Relaxed structures: GaTiTaO6

In GaTiTaO6 at 7.5 GPa, every Ti atom was replaced by Si, Zr or Nb. Each began in the structure of GaTiTaO6, and the atoms and the lattice relaxed at 7.5 GPa within its symmetry.

GaSiTaO6 (P42nm), at 7.5 GPa, relaxed in PBE (VASP):
{"group": "P4_2nm", "cell": {"a": 4.495, "c": 8.722}, "sites": [["Ga", "2a", 0, 0, 0.6688], ["O", "4c", 0.1875, 0.8125, 0.8474], ["O", "4c", 0.1879, 0.8121, 0.1531], ["O", "4c", 0.2166, 0.7834, 0.4966], ["Si", "2a", 0, 0, 0.9998], ["Ta", "2a", 0, 0, 0.3374]]}

GaZrTaO6 (P42nm), at 7.5 GPa, relaxed in PBE (VASP):
{"group": "P4_2nm", "cell": {"a": 4.706, "c": 9.3}, "sites": [["Ga", "2a", 0, 0, 0.6664], ["O", "4c", 0.1889, 0.8111, 0.5001], ["O", "4c", 0.1996, 0.8004, 0.1752], ["O", "4c", 0.2007, 0.7993, 0.8268], ["Ta", "2a", 0, 0, 0.3317], ["Zr", "2a", 0, 0, 0.9977]]}

GaNbTaO6 (P42nm), at 7.5 GPa, relaxed in PBE (VASP):
{"group": "P4_2nm", "cell": {"a": 4.672, "c": 9.142}, "sites": [["Ga", "2a", 0, 0, 0.6668], ["Nb", "2a", 0, 0, 0.004], ["O", "4c", 0.1987, 0.8013, 0.4986], ["O", "4c", 0.1989, 0.8011, 0.8334], ["O", "4c", 0.2066, 0.7934, 0.1688], ["Ta", "2a", 0, 0, 0.3278]]}
